Monoclinic Ba6SeS4 from first principles

Ba6SeS4 was built from Ca6S5 (C2/m) by replacing Ca by Ba, then replacing 20% of the S by Se in an ordered pattern.

Method
r2SCAN: meta-GGA DFT (VASP), gave the structure
PBEsol: plane-wave DFT (GPAW), relaxed for itself
PET-OMAD-S: machine-learned potential, relaxed for itself

Computing times, on virtual CPUs of a shared Intel Xeon server
Method | k-points | One run
r2SCAN (VASP) | 4×4×4 | not given
r2SCAN (GPAW) | 4×4×4 | 3.7 min on 6 CPUs
PBEsol (GPAW) | 4×4×4 | 3.1 min on 2 CPUs
B3LYP (VASP) | 2×2×2 | not given
HSE06 (VASP) | 2×2×2 | not given
PET-OMAD-S | n/a | under 1 s on 1 CPU
One run is the wall time to compute the 11-atom cell from scratch, at fixed geometry with those k-points, plus any analysis of its bands, orbitals and charges, which differs between methods.

The formation energy's elemental references include the S8 molecule.

Structure
The crystal is monoclinic (C2/m). Its primitive cell in JSON:
{"lattice_angstrom": [[3.9564, -6.8822, 0.007], [3.9564, 6.8822, 0.007], [-2.6293, 0.0, 7.4644]], "species": ["Se", "S", "S", "S", "S", "Ba", "Ba", "Ba", "Ba", "Ba", "Ba"], "fractional": [[0.0, 0.0, 0.0], [0.6669, 0.3331, 0.0], [0.3331, 0.6669, 0.0], [0.8345, 0.1655, 0.5], [0.1655, 0.8345, 0.5], [0.2526, 0.2526, 0.7477], [0.7474, 0.7474, 0.2523], [0.9224, 0.5782, 0.7499], [0.0776, 0.4218, 0.2501], [0.4218, 0.0776, 0.2501], [0.5782, 0.9224, 0.7499]]}

Ba has 4 S at 3.19 to 3.24 and 1 Se at 3.26 to 3.29 Å.

Properties
Property | Method and value
Formation energy (eV/atom) | r2SCAN gives −2.164, PBEsol gives −1.885, PET-OMAD-S gives −1.865
Volume per atom (Å³) | r2SCAN gives 36.98, PBEsol gives 35.39, PET-OMAD-S gives 35.06
Bulk modulus (GPa) | PET-OMAD-S gives 33

It has no band gap in r2SCAN.

Stability
At 0 K, PET-OMAD-S finds no imaginary vibration at the zone centre.